Relaxed structures: PdNi

Films of PdNi with (11-20) faces were cut to different thicknesses. Each has the bulk's composition, and bare surfaces. Indices refer to the conventional cell of the ordered crystal (R-3m). On the cubic axes of the simpler crystal in which Ni and Pd aren't told apart, (11-20) is of the type {110}. The in-plane lattice was held at the bulk's, and all atoms relaxed.

The (11-20) surface of PdNi (R-3m), 4.0 Å film, spin-polarized, relaxed in PBE (Quantum ESPRESSO):
6
Lattice="4.5128 -0.0009 0 -1.6145 4.3889 0 0 0 15.6979" pbc="T T F"
Pd 2.256 0 6.485
Ni -0.807 2.194 6.697
Ni 0 0 7.849
Pd 1.449 2.194 7.849
Ni -0.807 2.194 9.001
Pd 2.256 0 9.213

The (11-20) surface of PdNi (R-3m), 5.4 Å film, spin-polarized, relaxed in PBE (Quantum ESPRESSO):
8
Lattice="4.5128 -0.0009 0 -1.6145 4.3889 0 0 0 17.0469" pbc="T T F"
Pd 2.256 0 6.444
Ni -0.807 2.194 6.812
Ni 0 0 7.782
Pd 1.449 2.194 7.828
Pd 2.256 0 9.219
Ni -0.807 2.194 9.265
Ni 0 0 10.234
Pd 1.449 2.194 10.602

The (11-20) surface of PdNi (R-3m), 6.7 Å film, spin-polarized, relaxed in PBE (Quantum ESPRESSO):
10
Lattice="4.5128 -0.0009 0 -1.6145 4.3889 0 0 0 18.3958" pbc="T T F"
Pd 2.256 0 6.476
Ni -0.807 2.194 6.792
Pd 1.449 2.194 7.791
Ni 0 0 7.85
Pd 2.256 0 9.198
Ni -0.807 2.194 9.198
Ni 0 0 10.545
Pd 1.449 2.194 10.605
Ni -0.807 2.194 11.604
Pd 2.256 0 11.92

The (11-20) surface of PdNi (R-3m), 8.1 Å film, spin-polarized, relaxed in PBE (Quantum ESPRESSO):
12
Lattice="4.5128 -0.0009 0 -1.6145 4.3889 0 0 0 19.7448" pbc="T T F"
Pd 2.256 0 6.45
Ni -0.807 2.194 6.815
Pd 1.449 2.194 7.796
Ni 0 0 7.869
Pd 2.256 0 9.171
Ni -0.807 2.194 9.245
Ni 0 0 10.5
Pd 1.449 2.194 10.574
Pd 2.256 0 11.949
Ni -0.807 2.194 11.875
Ni 0 0 12.93
Pd 1.449 2.194 13.295
